Crystal record: TaRh5 (P-62m)

This crystal was modelled from TaAu5 (P-62m) by replacing Au by Rh.

The geometry is from r2SCAN (500 eV cutoff) under symmetry constraints. Values from the hybrid HSE06 follow a separate relaxation.

Computing times, on virtual CPUs of a shared AMD EPYC server
Method | k-points | One run
r2SCAN | 9×9×8 | 54 s on 1 CPU
r2SCAN+SOC | 9×9×8 | 2.3 min on 1 CPU
HSE06 | 7×7×7 | 83 s on 4 CPUs
One run is the wall time to compute the 6-atom cell from scratch, at fixed geometry with those k-points, plus any analysis of its bands, orbitals and charges, which differs between methods.

The plasma energy is the unscreened one, from the bands' slopes on the Fermi surface, which was sampled on a fine grid of its own, and not on the k-mesh. It is not the plasmon's energy, which is shifted by transitions between bands. Among metals that have been measured, Drude fits to optical data mostly come within 10% of such values for simple and noble metals. They are up to about 40% lower for transition metals and their compounds, and lower still for strongly correlated ones. The mean over directions is a root mean square. Spin-orbit coupling can matter with Ta: in tests on metals with 5d elements, it lowered the plasma energy by 5% typically and 17% at most. The resistivity is only the part that phonons cause in a perfect, ordered crystal, by the Boltzmann equation with harmonic phonons and no thermal expansion. In tests, half of 74 compounds measured 1.1 to 2 times r2SCAN's value, or 1.2 to 2.1 times PBEsol's, in part from their defects. A quarter measured more, carbides often several times as much, and a few about a third less than was computed. Spin-orbit coupling is left out, and can matter with Ta: in tests with Ta, W, Re, Ir and Pt, leaving it out put the resistivity 4 to 36% low. The mean over directions is the inverse of the mean conductivity, and is near a polycrystal's value. HSE06 tends to make a metal's bands too wide and its moments too large, so a GGA is often nearer to measurement.

The crystal is hexagonal, P-62m (No. 189), with a = 4.761 Å, c = 4.359 Å. Its sites are Ta 1a (0, 0, 0); Rh 2c (1/3, 2/3, 0), 3g (0, 0.3422, 1/2).

Formation energy (eV/atom): r2SCAN gives −0.371, HSE06 gives −0.454
Volume per atom (Å³): r2SCAN gives 14.26, HSE06 gives 14.06
Resistivity from phonons at 300 K (mean over directions), in μΩ cm: r2SCAN gives 31.9
Drude plasma energy (mean over directions), in eV: r2SCAN gives 4.40

It has no band gap in r2SCAN, and the states at the Fermi level are mainly Rh d. It has none in HSE06 either.

At 0 K, r2SCAN finds no imaginary vibration in a supercell of 72 atoms.